Relaxed structures: NiHg2CdPb2

Films of NiHg2CdPb2 with (11-20) faces were cut to different thicknesses. Each has the bulk's composition, and bare surfaces. Indices refer to the conventional cell of the ordered crystal (R-3m). The in-plane lattice was held at the bulk's, and all atoms relaxed.

The (11-20) surface of NiHg2CdPb2 (R-3m), 4.6 Å film, relaxed in PBEsol (Quantum ESPRESSO):
12
Lattice="8.2183 -0.0018 0 -2.6058 7.5826 0 0 0 15.3173" pbc="T T F"
Pb 6.585 0.747 6.182
Pb -0.973 6.834 6.182
Cd -1.303 3.791 6.445
Ni 4.109 -0.001 6.801
Hg 4.339 2.644 6.819
Hg 1.274 4.937 6.819
Hg 2.577 1.145 8.498
Ni 2.806 3.79 8.517
Hg 3.036 6.436 8.498
Cd 0 0 8.872
Pb 0.33 3.043 9.135
Pb 5.283 4.538 9.135

The (11-20) surface of NiHg2CdPb2 (R-3m), 7.0 Å film, relaxed in PBEsol (Quantum ESPRESSO):
18
Lattice="8.2183 -0.0018 0 -2.6058 7.5826 0 0 0 17.6347" pbc="T T F"
Pb 6.591 0.703 6.124
Pb -0.979 6.877 6.124
Cd -1.303 3.791 6.346
Ni 4.109 -0.001 6.69
Hg 3.994 2.568 6.865
Hg 1.619 5.013 6.865
Cd 0 0 8.817
Hg 2.746 0.658 8.817
Pb 0.288 2.88 8.817
Ni 2.806 3.79 8.817
Pb 5.325 4.701 8.817
Hg 2.866 6.923 8.817
Hg 3.994 2.568 10.77
Hg 1.619 5.013 10.77
Ni 4.109 -0.001 10.944
Cd -1.303 3.791 11.289
Pb 6.591 0.703 11.511
Pb -0.979 6.877 11.511

The (11-20) surface of NiHg2CdPb2 (R-3m), 9.3 Å film, relaxed in PBEsol (Quantum ESPRESSO):
24
Lattice="8.2183 -0.0018 0 -2.6058 7.5826 0 0 0 19.952" pbc="T T F"
Cd -1.303 3.791 6.1
Pb 6.551 0.721 6.293
Pb -0.938 6.86 6.293
Hg 3.983 2.564 6.781
Hg 1.629 5.016 6.781
Ni 4.109 -0.001 6.892
Pb 0.261 2.911 8.624
Pb 5.352 4.67 8.624
Cd 0 0 8.842
Ni 2.806 3.79 8.758
Hg 2.874 0.941 9.021
Hg 2.739 6.64 9.021
Hg 4.042 2.849 10.931
Hg 1.571 4.732 10.931
Cd -1.303 3.791 11.111
Ni 4.109 -0.001 11.194
Pb 6.654 0.879 11.328
Pb -1.042 6.702 11.328
Ni 2.806 3.79 13.06
Hg 2.932 1.225 13.171
Hg 2.68 6.356 13.171
Pb 0.365 3.069 13.659
Pb 5.248 4.512 13.659
Cd 0 0 13.852
